Relaxed structures: LiIr

Shear strain was applied to LiIr between [0001] and [11-20]. The strain is the decrease of the right angle between them, in hundredths of a radian. Only the atoms relaxed in the strained cells.

LiIr (P-6m2), +2.25% shear strain between [0001] and [11-20], relaxed in PBEsol (VASP):
{"group": "C2", "cell": {"a": 2.639, "b": 4.57, "c": 4.364, "beta": 91.29}, "sites": [["Ir", "2a", 0, 0.3337, 0], ["Li", "2b", 0, 0.6663, 0.5]]}

LiIr (P-6m2), +4.5% shear strain between [0001] and [11-20], relaxed in PBEsol (VASP):
{"group": "C2", "cell": {"a": 2.639, "b": 4.57, "c": 4.365, "beta": 92.58}, "sites": [["Ir", "2a", 0, 0.3346, 0], ["Li", "2b", 0, 0.6654, 0.5]]}

LiIr (P-6m2), +6.75% shear strain between [0001] and [11-20], relaxed in PBEsol (VASP):
{"group": "C2", "cell": {"a": 2.64, "b": 4.57, "c": 4.366, "beta": 93.87}, "sites": [["Ir", "2a", 0, 0.3362, 0], ["Li", "2b", 0, 0.6638, 0.5]]}
